Trigonal MgInGaHfO6 from first principles

MgInGaHfO6 was modelled from MgGa2SnO6 (R3) by replacing Sn by Hf, then replacing 50% of the Ga by In in an ordered pattern.

We optimised the atoms and lattice with plane-wave r2SCAN in our DFT code, keeping the symmetry. We then ran the hybrid HSE06 (our DFT code) on the result. For comparison we relaxed it with PBEsol (our DFT code).

Computing times, on virtual CPUs of a shared AMD EPYC server
Method | k-points | One run
r2SCAN (our DFT code) | 6×6×6 | 85 s on 1 CPU
PBEsol (our DFT code) | 6×6×6 | 37 s on 1 CPU
r2SCAN+D3(BJ) (our DFT code) | 6×6×6 | 36 s on 1 CPU
HSE06 (our DFT code) | 4×4×4 | 2 min on 1 CPU
RS-DDH (our DFT code) | 4×4×4 | 93 s on 1 CPU
RPA@r2SCAN (VASP) | n/a | not given
HSE06+BSE (VASP) | 6×6×6 | not given
One run is the wall time to compute the 10-atom cell from scratch, at fixed geometry with those k-points, plus any analysis of its bands, orbitals and charges, which differs between methods. One run of RS-DDH (our DFT code) leaves out the run for its permittivity. The time of a method with +BSE in its name includes its semilocal bands and screening, but not the run whose gap it borrows. The RPA's time for a cell covers about twenty starts of its program, on the primitive cell and several k-meshes, which count as one run.

data_MgInGaHfO6
_symmetry_space_group_name_H-M 'R3'
_symmetry_Int_Tables_number 146
_cell_length_a 5.266
_cell_length_b 5.266
_cell_length_c 14.065
_cell_angle_alpha 90
_cell_angle_beta 90
_cell_angle_gamma 120
loop_
_atom_site_label
_atom_site_fract_x
_atom_site_fract_y
_atom_site_fract_z
O1 0.3215 0.0115 0.1038
O2 0.0392 0.6537 0.2745
Mg1 0 0 0.0035
In1 0 0 0.2188
Ga1 0 0 0.7074
Hf1 0 0 0.4984

At 0 K, r2SCAN finds no imaginary vibration at the zone centre. Its r2SCAN energy of mixing from MgGa2HfO6 and MgIn2HfO6 in the R3 structure is +14 meV/atom. The RPA's numerical error is about 5 meV per atom in a crystal with a clear gap and 15 in one without, or at times three times that, so it doesn't resolve smaller differences. Between two structures, the frozen 4f shell of Hf can add up to 5 meV per atom for each 1% by which their volumes differ. In RPA@r2SCAN (VASP), at the r2SCAN geometry, this crystal's formation energy from the elements is −2.672 eV/atom, and its energy of mixing from MgGa2HfO6 and MgIn2HfO6 in the R3 structure is 17.3 meV/atom.

Property | r2SCAN | HSE06 | PBEsol
Band gap (eV) | 3.67 | 4.65 | 2.94
Formation energy (eV/atom) | −2.642 | n/a | −2.444
Volume per atom (Å³) | 11.26 | n/a | 11.27
Mean static permittivity | 14.4 | n/a | 15.3
Bulk modulus (GPa) | n/a | n/a | 174
Harmonic-mean electron mass (m_e) | 0.356 | n/a | 0.334

In r2SCAN the gap is nearly direct; the valence edge is mainly O p. AK13 in the program VASP disagrees on the harmonic-mean electron mass, giving 0.452 m_e. Excitons were added by the Bethe-Salpeter equation (HSE06+BSE, in VASP), on PBEsol bands moved rigidly to the gap of HSE06. The equation's k-mesh and limited bands can put its refractive index 5% off, or 10% near the absorption edge. HSE06's gap is often 1 to 3 eV too narrow in a wide-gap crystal, and about 1 eV in a thin film, which puts the excitons too low by as much, and an index up to 15% too high. In HSE06+BSE, the mean refractive index at 589 nm is 2.11.